Crystal record: Mg2Cu3Zn3 (Amm2)

This crystal was derived from Mg2Ir3Zn3 (Amm2) by replacing Ir by Cu.

How was it computed?
Structure relaxed by r2SCAN in our DFT code. Relaxed separately: PBEsol (our DFT code) and the machine-learned potential PET-MAD-S 1.6.

Computing times, on virtual CPUs of a shared AMD EPYC server
Method | k-points | One run
r2SCAN (our DFT code) | 13×6×6 | 2.5 min on 1 CPU
PBEsol (our DFT code) | 13×6×6 | 86 s on 1 CPU
r2SCAN+SOC (our DFT code) | 13×6×6 | 3.4 min on 6 CPUs
HSE06 (our DFT code) | 11×5×5 | 1.9 min on 6 CPUs
PET-MAD-S 1.6 | n/a | under 1 s on 1 CPU
One run is the wall time to compute the 8-atom cell from scratch, at fixed geometry with those k-points, plus any analysis of its bands, orbitals and charges, which differs between methods.

The resistivity is only the part that phonons cause in a perfect, ordered crystal, by the Boltzmann equation with harmonic phonons and no thermal expansion. In tests, half of 74 compounds measured 1.1 to 2 times r2SCAN's value, or 1.2 to 2.1 times PBEsol's, in part from their defects. A quarter measured more, carbides often several times as much, and a few about a third less than was computed. The mean over directions is the inverse of the mean conductivity, and is near a polycrystal's value.

Where are the atoms?
The crystal is orthorhombic (Amm2). Its primitive cell in POSCAR format:
Mg2Cu3Zn3
1.0
2.7562 0 0
0 5.9678 3.4716
0 -5.9678 3.4716
Mg Zn Cu
2 3 3
Direct
0 0.1177 0.8748
0 0.8748 0.1177
0 0.6227 0.6227
0 0.5415 0.2058
0 0.2058 0.5415
0.5 0.2756 0.2756
0.5 0.8663 0.4887
0.5 0.4887 0.8663

What is known of its stability?
At 0 K, r2SCAN finds no imaginary vibration in a supercell of 160 atoms.

What does the calculation predict?
Property | r2SCAN | PBEsol | PET-MAD-S 1.6
Formation energy (eV/atom) | −0.062 | −0.063 | −0.081
Volume per atom (Å³) | 14.28 | 14.12 | 14.23
Resistivity from phonons at 300 K (mean over directions), in μΩ cm | 7.12 | 6.53 | n/a
Bulk modulus (GPa) | n/a | 95 | 88

It has no band gap in r2SCAN. It has none in HSE06 either. VdW-DF2 in the program VASP disagrees on the volume per atom, giving 16.45 Å³.